Computed properties of CsSr2O6I (R3)

The starting structure is a calculated one from the Alexandria database (agm004987181).

We optimised the atoms and lattice with plane-wave r2SCAN in VASP, keeping the symmetry. We then ran the hybrid HSE06 (Quantum ESPRESSO) on the result. For comparison we relaxed it with PBEsol (VASP).

Computing times, on virtual CPUs of a shared Intel Xeon server
Method | k-points | One run
r2SCAN (VASP) | 5×5×5 | not given
PBEsol (VASP) | 5×5×5 | not given
TPSS (Quantum ESPRESSO) | 5×5×5 | 7.6 min on 8 CPUs
HSE06 (Quantum ESPRESSO) | 3×3×3 | 9.6 min on 16 CPUs
HSEsol (VASP) | 3×3×3 | not given
One run is the wall time to compute the 10-atom cell from scratch, at fixed geometry with those k-points, plus any analysis of its bands, orbitals and charges, which differs between methods.

Spin-orbit coupling is left out of the properties listed below, though the crystal holds I. The formation energy's elemental references include the I2 molecule.

The crystal is trigonal (R3). Its primitive cell in JSON:
{"lattice_angstrom": [[3.0611, 1.7673, 5.5611], [-3.0611, 1.7673, 5.5611], [0.0, -3.5346, 5.5611]], "species": ["O", "O", "O", "O", "O", "O", "Sr", "Sr", "I", "Cs"], "fractional": [[0.7918, 0.2788, 0.4739], [0.2788, 0.4739, 0.7918], [0.4739, 0.7918, 0.2788], [0.455, 0.1114, 0.583], [0.1114, 0.583, 0.455], [0.583, 0.455, 0.1114], [0.7847, 0.7847, 0.7847], [0.255, 0.255, 0.255], [0.4531, 0.4531, 0.4531], [0.0018, 0.0018, 0.0018]]}

Property | r2SCAN | HSE06 | PBEsol
Band gap (eV) | 3.14 | 4.13 | 2.41
Formation energy (eV/atom) | −1.906 | n/a | −1.823
Volume per atom (Å³) | 18.05 | n/a | 17.83
Mean static permittivity | n/a | n/a | 10.4

In r2SCAN the gap is nearly direct; the valence edge is mainly O p; the conduction edge is mainly O p and I s. In GPAW, PBEsol gives a band gap of 2.04 eV (while in VASP it gives 2.41 eV) and a formation energy of −1.674 eV/atom (while in VASP it gives −1.823 eV/atom).

At 0 K, PBEsol finds no imaginary vibration at the zone centre.